Relaxed structures: In7AsSb6

In In7AsSb6, every In atom was replaced by Al or Ga. Each began in the structure of In7AsSb6, and the atoms and the lattice relaxed within its symmetry.

In7AsSb6 (R3m), relaxed in PBEsol:
{"group": "R3m", "cell": {"a": 4.568, "c": 78.286}, "sites": [["As", "3a", 0, 0, 0.3217], ["In", "3a", 0, 0, 0.1429], ["In", "3a", 0, 0, 0.2879], ["In", "3a", 0, 0, 0.4279], ["In", "3a", 0, 0, 0.5729], ["In", "3a", 0, 0, 0.7128], ["In", "3a", 0, 0, 0.8579], ["In", "3a", 0, 0, 0.9977], ["Sb", "3a", 0, 0, 0.0339], ["Sb", "3a", 0, 0, 0.1789], ["Sb", "3a", 0, 0, 0.4639], ["Sb", "3a", 0, 0, 0.6089], ["Sb", "3a", 0, 0, 0.7489], ["Sb", "3a", 0, 0, 0.8939]]}

Al7AsSb6 (R3m), relaxed in PBEsol:
{"group": "R3m", "cell": {"a": 4.307, "c": 73.868}, "sites": [["Al", "3a", 0, 0, 0.0024], ["Al", "3a", 0, 0, 0.142], ["Al", "3a", 0, 0, 0.2873], ["Al", "3a", 0, 0, 0.427], ["Al", "3a", 0, 0, 0.5722], ["Al", "3a", 0, 0, 0.7118], ["Al", "3a", 0, 0, 0.8571], ["As", "3a", 0, 0, 0.6784], ["Sb", "3a", 0, 0, 0.106], ["Sb", "3a", 0, 0, 0.2512], ["Sb", "3a", 0, 0, 0.3909], ["Sb", "3a", 0, 0, 0.5362], ["Sb", "3a", 0, 0, 0.8211], ["Sb", "3a", 0, 0, 0.9663]]}

Ga7AsSb6 (R3m), relaxed in r2SCAN:
{"group": "R3m", "cell": {"a": 4.294, "c": 73.567}, "sites": [["As", "3a", 0, 0, 0.3213], ["Ga", "3a", 0, 0, 0.1429], ["Ga", "3a", 0, 0, 0.2879], ["Ga", "3a", 0, 0, 0.4279], ["Ga", "3a", 0, 0, 0.5729], ["Ga", "3a", 0, 0, 0.7129], ["Ga", "3a", 0, 0, 0.8579], ["Ga", "3a", 0, 0, 0.9978], ["Sb", "3a", 0, 0, 0.034], ["Sb", "3a", 0, 0, 0.1789], ["Sb", "3a", 0, 0, 0.4639], ["Sb", "3a", 0, 0, 0.6089], ["Sb", "3a", 0, 0, 0.7489], ["Sb", "3a", 0, 0, 0.8939]]}

Ga7AsSb6 (R3m), relaxed in PBEsol:
{"group": "R3m", "cell": {"a": 4.28, "c": 73.326}, "sites": [["As", "3a", 0, 0, 0.6786], ["Ga", "3a", 0, 0, 0.0023], ["Ga", "3a", 0, 0, 0.1421], ["Ga", "3a", 0, 0, 0.2871], ["Ga", "3a", 0, 0, 0.4271], ["Ga", "3a", 0, 0, 0.5721], ["Ga", "3a", 0, 0, 0.7121], ["Ga", "3a", 0, 0, 0.8571], ["Sb", "3a", 0, 0, 0.1061], ["Sb", "3a", 0, 0, 0.2511], ["Sb", "3a", 0, 0, 0.3911], ["Sb", "3a", 0, 0, 0.5361], ["Sb", "3a", 0, 0, 0.8211], ["Sb", "3a", 0, 0, 0.9661]]}

Ga7AsSb6 (R3m), held on the lattice of In7AsSb6, relaxed in r2SCAN:
{"group": "R3m", "cell": {"a": 4.594, "c": 78.719}, "sites": [["As", "3a", 0, 0, 0.6793], ["Ga", "3a", 0, 0, 0.0022], ["Ga", "3a", 0, 0, 0.1421], ["Ga", "3a", 0, 0, 0.2871], ["Ga", "3a", 0, 0, 0.4271], ["Ga", "3a", 0, 0, 0.5721], ["Ga", "3a", 0, 0, 0.7122], ["Ga", "3a", 0, 0, 0.8571], ["Sb", "3a", 0, 0, 0.106], ["Sb", "3a", 0, 0, 0.2509], ["Sb", "3a", 0, 0, 0.3911], ["Sb", "3a", 0, 0, 0.5359], ["Sb", "3a", 0, 0, 0.821], ["Sb", "3a", 0, 0, 0.9659]]}

Ga7AsSb6 (R3m), held on the lattice of In7AsSb6, relaxed in PBEsol:
{"group": "R3m", "cell": {"a": 4.568, "c": 78.286}, "sites": [["As", "3a", 0, 0, 0.3208], ["Ga", "3a", 0, 0, 0.1429], ["Ga", "3a", 0, 0, 0.2878], ["Ga", "3a", 0, 0, 0.4279], ["Ga", "3a", 0, 0, 0.5729], ["Ga", "3a", 0, 0, 0.7129], ["Ga", "3a", 0, 0, 0.8579], ["Ga", "3a", 0, 0, 0.9978], ["Sb", "3a", 0, 0, 0.0341], ["Sb", "3a", 0, 0, 0.179], ["Sb", "3a", 0, 0, 0.464], ["Sb", "3a", 0, 0, 0.6089], ["Sb", "3a", 0, 0, 0.7491], ["Sb", "3a", 0, 0, 0.894]]}
